NiCdPb8 (C222)

This crystal was derived from PdCdSn8 (C2; itself made from AuSn4 by substitution) by replacing Pd by Ni, then replacing Sn by Pb.

We optimised the atoms and lattice with plane-wave PBEsol in VASP, keeping the symmetry. For comparison we relaxed it with the machine-learned potential PET-OMat-S.

Computing times, on virtual CPUs of a shared server
Method | k-points | One run
PBEsol (VASP) | 6×6×5 | 3.3 min on 6 CPUs
r2SCAN (VASP) | 6×6×5 | 8.9 min on 2 CPUs
PET-OMat-S | n/a | under 1 s on 1 CPU
One run is the wall time to compute the 10-atom cell from scratch, at fixed geometry with those k-points, plus any analysis of its bands, orbitals and charges, which differs between methods.

The density of states is a broadened average over interpolated bands, and can be 20% or more from the value at the Fermi level itself. The properties listed below are for a state with no moment on Ni.

The crystal is orthorhombic (C222). Its primitive cell in POSCAR format:
NiCdPb8
1.0
3.4041 -5.9144 0
3.4041 5.9144 0
0 0 6.8913
Ni Cd Pb
1 1 8
Direct
0.008 0.992 0
0.508 0.492 0.5
0.5685 0.7917 0.8494
0.2083 0.4315 0.1506
0.0197 0.2596 0.6916
0.7404 0.9803 0.3084
0.9964 0.7243 0.6916
0.2757 0.0036 0.3084
0.4475 0.1922 0.8494
0.8078 0.5525 0.1506

At 0 K, PET-OMat-S finds almost no stiffness against one strain. In PBEsol it is unstable against its elements.

Method | Formation energy (eV/atom) | Volume per atom (Å³) | Density of states at E_F (states/eV per atom)
PBEsol | 0.053 | 27.75 | 0.53
PET-OMat-S | 0.049 | 29.86 | n/a

It has no band gap in PBEsol.